Monoclinic BaPb3S2O10 from first principles

This crystal was derived from Pb2SO5 (C2/m) by replacing 25% of the Pb by Ba in an ordered pattern.

The geometry is from PBE (Quantum ESPRESSO, 40 Ry cutoff) under symmetry constraints. Single-point runs followed with the hybrid PBE0@PBE (GPAW).

Computing times, on virtual CPUs of a shared server
Method | k-points | One run
PBE (Quantum ESPRESSO) | 5×5×4 | 5.2 min on 8 CPUs
PBE0@PBE (GPAW) | 3×3×2 | not given
One run is the wall time to compute the 16-atom cell from scratch, at fixed geometry with those k-points, plus any analysis of its bands, orbitals and charges, which differs between methods.

The PBE0@PBE k-mesh misses a band edge, which was reached by a step of 0.16 eV along the PBE bands. Spin-orbit coupling is left out of the properties listed below, though the crystal holds Pb. The formation energy's elemental references include the S8 molecule.

The crystal is monoclinic (Cm). Its primitive cell in POSCAR format:
BaPb3S2O10
1.0
-7.6453 -0.0036 -0.0997
-5.4004 -5.4116 -0.0997
2.8853 1.1977 6.7381
O S Ba Pb
10 2 1 3
Direct
0.2468 0.7579 0.0009
0.7579 0.2468 0.0009
0.285 0.285 0.7386
0.7128 0.7128 0.257
0.0814 0.66 0.3067
0.3383 0.922 0.7166
0.1237 0.1237 0.4234
0.8679 0.8679 0.5878
0.66 0.0814 0.3067
0.922 0.3383 0.7166
0.1673 0.1673 0.6464
0.831 0.831 0.3655
0.464 0.464 0.6746
0.5369 0.5369 0.2471
0.8641 0.8641 0.9309
0.141 0.141 0.0803

Property | Method and value
Band gap (eV) | PBE gives 3.52, PBE0@PBE gives 5.50
Formation energy (eV/atom) | PBE gives −1.649
Volume per atom (Å³) | PBE gives 17.30
Harmonic-mean electron mass (m_e) | PBE gives 0.856

In PBE the gap is indirect; the valence edge is mainly O p; the conduction edge is mainly Pb p.

At 0 K, the machine-learned potential SevenNet-l3i5 finds almost no stiffness against one strain. Its PBE energy of mixing from Pb2SO5 and Ba2SO5 in the C2/m structure is −31 meV/atom.